Relaxed structures: SnGe

In SnGe, one Sn atom in 16 (site 1 of 2) was replaced by Si, Mn or Sb. All runs used one cell of 32 atoms, in which the atoms and the lattice relaxed.

Si substituting for Sn (site 1 of 2) in SnGe (P-4m2), 1 in 16, relaxed in r2SCAN (our DFT code):
32
Lattice="0 8.6013 0 -8.619 0 0 4.3095 4.3006 12.2296" pbc="T T T"
Ge -6.49 2.118 0.035
Ge -2.129 2.118 0.035
Ge -6.49 6.483 0.035
Ge -2.129 6.483 0.035
Ge -4.31 2.141 1.326
Ge -4.31 6.46 1.326
Ge 0 2.028 1.437
Ge 0 6.573 1.437
Si 0 8.601 2.842
Sn -4.31 4.301 2.856
Sn 0 4.301 2.855
Sn -4.31 8.601 2.855
Sn -6.582 8.601 4.474
Sn -2.037 8.601 4.474
Sn -6.473 4.301 4.607
Sn -2.146 4.301 4.607
Ge -2.123 6.49 6.081
Ge 2.123 6.49 6.081
Ge -2.123 10.713 6.081
Ge 2.123 10.713 6.081
Sn -4.31 6.494 7.575
Sn -4.31 10.709 7.575
Sn 0 6.474 7.654
Sn 0 10.729 7.654
Sn -4.31 4.301 9.303
Sn 0 4.301 9.377
Sn -4.31 8.601 9.386
Sn 0 8.601 9.46
Ge -2.173 4.301 10.876
Ge 2.173 4.301 10.876
Ge -2.191 8.601 10.959
Ge 2.191 8.601 10.959

Si substituting for Sn (site 1 of 2) in SnGe (P-4m2), 1 in 16, relaxed in PBEsol (our DFT code):
32
Lattice="0 8.5774 0 -8.6022 0 0 4.3011 4.2887 12.2068" pbc="T T T"
Ge -6.479 2.112 0.037
Ge -2.123 2.112 0.037
Ge -6.479 6.466 0.037
Ge -2.123 6.466 0.037
Ge -4.301 2.134 1.315
Ge -4.301 6.443 1.315
Ge 0 2.02 1.43
Ge 0 6.558 1.43
Sn -4.301 4.289 2.845
Sn 0 4.289 2.839
Sn -4.301 8.577 2.847
Si 0 8.577 2.833
Sn -6.572 8.577 4.459
Sn -2.031 8.577 4.459
Sn -6.463 4.289 4.599
Sn -2.139 4.289 4.599
Ge -2.118 6.476 6.07
Ge 2.118 6.476 6.07
Ge -2.118 10.679 6.07
Ge 2.118 10.679 6.07
Sn -4.301 6.478 7.559
Sn 0 6.459 7.643
Sn -4.301 10.677 7.559
Sn 0 10.696 7.643
Sn -4.301 4.289 9.286
Sn 0 4.289 9.366
Sn -4.301 8.577 9.374
Sn 0 8.577 9.456
Ge -2.17 4.289 10.859
Ge 2.17 4.289 10.859
Ge -2.189 8.577 10.947
Ge 2.189 8.577 10.947

Si substituting for Sn (site 1 of 2) in SnGe (P-4m2), 1 in 16, relaxed in LDA (CP2K):
32
Lattice="0 8.4531 0 -8.466 0 0 4.233 4.2265 11.9786" pbc="T T T"
Ge -6.374 2.083 0.032
Ge -2.092 2.083 0.032
Ge -6.374 6.37 0.032
Ge -2.092 6.37 0.032
Ge -4.233 2.104 1.305
Ge -4.233 6.349 1.305
Ge 0 2 1.409
Ge 0 6.453 1.409
Sn -4.233 4.227 2.807
Sn 0 4.227 2.808
Sn -4.233 8.453 2.807
Si 0 8.453 2.796
Sn -6.456 8.453 4.387
Sn -2.01 8.453 4.387
Sn -6.357 4.227 4.507
Sn -2.109 4.227 4.507
Ge -2.088 6.375 5.959
Ge 2.088 6.375 5.959
Ge -2.088 10.532 5.959
Ge 2.088 10.532 5.959
Sn -4.233 6.379 7.429
Sn -4.233 10.528 7.429
Sn 0 6.36 7.502
Sn 0 10.546 7.502
Sn -4.233 4.227 9.104
Sn 0 4.227 9.172
Sn -4.233 8.453 9.18
Sn 0 8.453 9.249
Ge -2.133 4.227 10.646
Ge 2.133 4.227 10.646
Ge -2.151 8.453 10.723
Ge 2.151 8.453 10.723

Mn substituting for Sn (site 1 of 2) in SnGe (P-4m2), 1 in 16, spin-polarized, relaxed in r2SCAN (our DFT code):
32
Lattice="0 8.6267 0 -8.4599 0 0 4.2299 4.3133 12.4931" pbc="T T T"
Ge -6.366 2.171 0.005
Ge -2.094 2.171 0.005
Ge -6.366 6.455 0.005
Ge -2.094 6.455 0.005
Ge -4.23 2.133 1.363
Ge 0 2.058 1.4
Ge -4.23 6.493 1.363
Ge 0 6.568 1.4
Sn 0 4.313 2.796
Mn 0 8.627 2.803
Sn -4.23 4.313 2.876
Sn -4.23 8.627 2.962
Sn -6.376 4.313 4.721
Sn -2.084 4.313 4.721
Sn -6.541 8.627 4.686
Sn -1.919 8.627 4.686
Ge -6.338 6.488 6.237
Ge -2.122 6.488 6.237
Ge -6.338 10.766 6.237
Ge -2.122 10.766 6.237
Sn 0 6.446 7.804
Sn -4.23 6.465 7.815
Sn -4.23 10.788 7.815
Sn 0 10.807 7.804
Sn 0 8.627 9.548
Sn -4.23 4.313 9.598
Sn 0 4.313 9.6
Sn -4.23 8.627 9.59
Ge -2.096 8.627 11.132
Ge 2.096 8.627 11.132
Ge -2.112 4.313 11.163
Ge 2.112 4.313 11.163

Mn substituting for Sn (site 1 of 2) in SnGe (P-4m2), 1 in 16, spin-polarized, relaxed in PBEsol (our DFT code):
32
Lattice="0 8.5967 0 -8.4375 0 0 4.2187 4.2984 12.4188" pbc="T T T"
Ge -6.352 2.156 0.015
Ge -2.085 2.156 0.015
Ge -6.352 6.44 0.015
Ge -2.085 6.44 0.015
Ge 0 2.021 1.42
Ge -4.219 2.114 1.359
Ge -4.219 6.482 1.359
Ge 0 6.575 1.42
Sn 0 4.298 2.777
Mn 0 8.597 2.77
Sn -4.219 4.298 2.856
Sn -4.219 8.597 2.965
Sn -6.577 8.597 4.613
Sn -1.86 8.597 4.613
Sn -6.363 4.298 4.696
Sn -2.075 4.298 4.696
Ge -6.331 6.48 6.188
Ge -2.107 6.48 6.188
Ge -6.331 10.713 6.188
Ge -2.107 10.713 6.188
Sn 0 6.425 7.76
Sn -4.219 6.456 7.751
Sn -4.219 10.737 7.751
Sn 0 10.768 7.76
Sn -4.219 4.298 9.52
Sn -4.219 8.597 9.539
Sn 0 8.597 9.508
Sn 0 4.298 9.552
Ge -2.115 4.298 11.098
Ge 2.115 4.298 11.098
Ge -2.096 8.597 11.084
Ge 2.096 8.597 11.084

Mn substituting for Sn (site 1 of 2) in SnGe (P-4m2), 1 in 16, spin-polarized, relaxed in LDA (CP2K):
32
Lattice="0 8.4772 0 -8.3189 0 0 4.1595 4.2386 12.1797" pbc="T T T"
Ge -6.262 2.125 0.01
Ge -2.057 2.125 0.01
Ge -6.262 6.352 0.01
Ge -2.057 6.352 0.01
Ge -4.159 2.093 1.338
Ge -4.159 6.384 1.338
Ge 0 1.997 1.399
Ge 0 6.48 1.399
Sn 0 4.239 2.744
Mn 0 8.477 2.743
Sn -4.159 4.239 2.817
Sn -4.159 8.477 2.901
Sn -6.454 8.477 4.533
Sn -1.865 8.477 4.533
Sn -6.27 4.239 4.603
Sn -2.049 4.239 4.603
Ge -6.241 6.384 6.074
Ge -2.078 6.384 6.074
Ge -6.241 10.57 6.074
Ge -2.078 10.57 6.074
Sn 0 6.342 7.619
Sn -4.159 6.363 7.611
Sn -4.159 10.592 7.611
Sn 0 10.612 7.619
Sn -4.159 4.239 9.323
Sn 0 4.239 9.344
Sn -4.159 8.477 9.335
Sn 0 8.477 9.315
Ge -2.082 4.239 10.868
Ge 2.082 4.239 10.868
Ge -2.071 8.477 10.857
Ge 2.071 8.477 10.857

Sb substituting for Sn (site 1 of 2) in SnGe (P-4m2), 1 in 16, relaxed in r2SCAN (our DFT code):
32
Lattice="0 8.7041 0 -8.6932 0 0 4.3466 4.352 12.2995" pbc="T T T"
Ge -4.347 2.189 1.318
Ge 0 2.207 1.305
Ge -4.347 6.515 1.318
Ge 0 6.497 1.305
Sn -4.347 8.704 2.813
Sn -4.347 4.352 2.858
Sn 0 4.352 2.896
Sb 0 8.704 2.871
Sn -6.508 4.352 4.62
Sn -2.185 4.352 4.62
Sn -6.47 8.704 4.647
Sn -2.224 8.704 4.647
Ge -2.158 2.188 6.159
Ge 2.158 2.188 6.159
Ge -2.158 6.516 6.159
Ge 2.158 6.516 6.159
Sn -4.347 6.541 7.673
Sn 0 6.538 7.706
Sn -4.347 10.867 7.673
Sn 0 10.87 7.706
Sn -4.347 4.352 9.412
Sn 0 4.352 9.437
Sn -4.347 8.704 9.434
Sn 0 8.704 9.47
Ge -2.18 4.352 10.952
Ge 2.18 4.352 10.952
Ge -2.191 8.704 10.982
Ge 2.191 8.704 10.982
Ge -2.162 6.514 12.29
Ge 2.162 6.514 12.29
Ge -2.162 10.894 12.29
Ge 2.162 10.894 12.29

Sb substituting for Sn (site 1 of 2) in SnGe (P-4m2), 1 in 16, relaxed in PBEsol (our DFT code):
32
Lattice="0 8.683 0 -8.6757 0 0 4.3378 4.3415 12.2522" pbc="T T T"
Ge -4.338 2.186 1.308
Ge 0 2.201 1.297
Ge -4.338 6.497 1.308
Ge 0 6.482 1.297
Sn -4.338 4.341 2.846
Sn -4.338 8.683 2.796
Sn 0 4.341 2.882
Sb 0 8.683 2.859
Sn -6.496 4.341 4.602
Sn -2.18 4.341 4.602
Sn -6.455 8.683 4.626
Sn -2.221 8.683 4.626
Ge -2.151 2.182 6.135
Ge 2.151 2.182 6.135
Ge -2.151 6.501 6.135
Ge 2.151 6.501 6.135
Sn -4.338 6.527 7.64
Sn -4.338 10.839 7.64
Sn 0 6.526 7.681
Sn 0 10.84 7.681
Sn -4.338 4.341 9.373
Sn 0 4.341 9.403
Sn -4.338 8.683 9.399
Sn 0 8.683 9.446
Ge -2.177 4.341 10.91
Ge 2.177 4.341 10.91
Ge -2.191 8.683 10.947
Ge 2.191 8.683 10.947
Ge -2.16 6.496 12.243
Ge 2.16 6.496 12.243
Ge -2.16 10.87 12.243
Ge 2.16 10.87 12.243

Sb substituting for Sn (site 1 of 2) in SnGe (P-4m2), 1 in 16, relaxed in HSE06 (our DFT code):
32
Lattice="0 8.7004 0 -8.6906 0 0 4.3453 4.3502 12.3017" pbc="T T T"
Ge -4.345 2.188 1.325
Ge 0 2.205 1.312
Ge -4.345 6.513 1.325
Ge 0 6.495 1.312
Sn -4.345 8.7 2.821
Sn -4.345 4.35 2.865
Sn 0 4.35 2.904
Sb 0 8.7 2.878
Sn -6.506 4.35 4.621
Sn -2.185 4.35 4.621
Sn -6.47 8.7 4.647
Sn -2.22 8.7 4.647
Ge -2.157 2.187 6.159
Ge 2.157 2.187 6.159
Ge -2.157 6.513 6.159
Ge 2.157 6.513 6.159
Sn -4.345 6.539 7.673
Sn 0 6.536 7.706
Sn -4.345 10.862 7.673
Sn 0 10.865 7.706
Sn -4.345 4.35 9.406
Sn 0 4.35 9.432
Sn -4.345 8.7 9.43
Sn 0 8.7 9.465
Ge -2.18 4.35 10.947
Ge 2.18 4.35 10.947
Ge -2.19 8.7 10.979
Ge 2.19 8.7 10.979
Ge -2.162 6.51 12.292
Ge 2.162 6.51 12.292
Ge -2.162 10.891 12.292
Ge 2.162 10.891 12.292

Sb substituting for Sn (site 1 of 2) in SnGe (P-4m2), 1 in 16, relaxed in LDA (CP2K):
32
Lattice="0 8.5543 0 -8.5435 0 0 4.2717 4.2771 12.0308" pbc="T T T"
Ge -4.272 2.151 1.297
Ge 0 2.181 1.273
Ge -4.272 6.403 1.297
Ge 0 6.373 1.273
Sn -4.272 4.277 2.807
Sn 0 4.277 2.845
Sn -4.272 8.554 2.765
Sb 0 8.554 2.814
Sn -6.396 4.277 4.513
Sn -2.148 4.277 4.513
Sn -6.354 8.554 4.548
Sn -2.19 8.554 4.548
Ge -2.122 2.153 6.027
Ge 2.122 2.153 6.027
Ge -2.122 6.401 6.027
Ge 2.122 6.401 6.027
Sn -4.272 6.427 7.514
Sn 0 6.424 7.543
Sn -4.272 10.682 7.514
Sn 0 10.685 7.543
Sn -4.272 4.277 9.198
Sn 0 4.277 9.221
Sn -4.272 8.554 9.216
Sn 0 8.554 9.248
Ge -2.142 4.277 10.708
Ge 2.142 4.277 10.708
Ge -2.153 8.554 10.733
Ge 2.153 8.554 10.733
Ge -2.123 6.403 12.02
Ge 2.123 6.403 12.02
Ge -2.123 10.705 12.02
Ge 2.123 10.705 12.02
